Computed properties of CrTi2ZrN4 (P2/m)

The starting structure is that of TiN (Fm-3m), with 1/4 of the Ti replaced by Zr and 1/4 of the Ti replaced by Cr in one ordered arrangement.

The geometry is from PBEsol (VASP, 520 eV cutoff) under symmetry constraints. Single-point runs followed with SCAN (VASP). Values from the machine-learned potential PET-OMat-S follow a separate relaxation.

Computing times, on virtual CPUs of a shared server
Method | k-points | One run
PBEsol (VASP) | 8×13×8 | 3.4 min on 8 CPUs
SCAN (VASP) | 8×13×8 | 11 min on 12 CPUs
PET-OMat-S | n/a | under 1 s on 1 CPU
One run is the wall time to compute the 8-atom cell from scratch, at fixed geometry with those k-points, plus any analysis of its bands, orbitals and charges, which differs between methods.

The density of states is a broadened average over interpolated bands, and can be 20% or more from the value at the Fermi level itself. The spins were started parallel, and another order may lie lower.

The crystal is monoclinic (P2/m). Its primitive cell in fractional coordinates:
a, b, c = 5.178, 3.043, 5.254 Å; α, β, γ = 90°, 109.61°, 90°
N 0.7597 0 0.2464
N 0.763 0.5 0.7623
N 0.237 0.5 0.2377
N 0.2403 0 0.7536
Ti 0 0 0
Ti 0.5 0.5 0
Cr 0 0.5 0.5
Zr 0.5 0 0.5

At 0 K, PET-OMat-S finds no imaginary vibration in a supercell of 64 atoms.

Formation energy (eV/atom): PBEsol gives −1.539, PET-OMat-S gives −1.394
Spin moment per atom (μB): PBEsol gives 0.17, SCAN gives 0.01
Volume per atom (Å³): PBEsol gives 9.75, PET-OMat-S gives 10.09
Bulk modulus (GPa): PET-OMat-S gives 250
Density of states at E_F (states/eV per atom): PBEsol gives 0.48, SCAN gives 0.45

It has no band gap in PBEsol, and the states at the Fermi level are mainly Ti d and Cr d.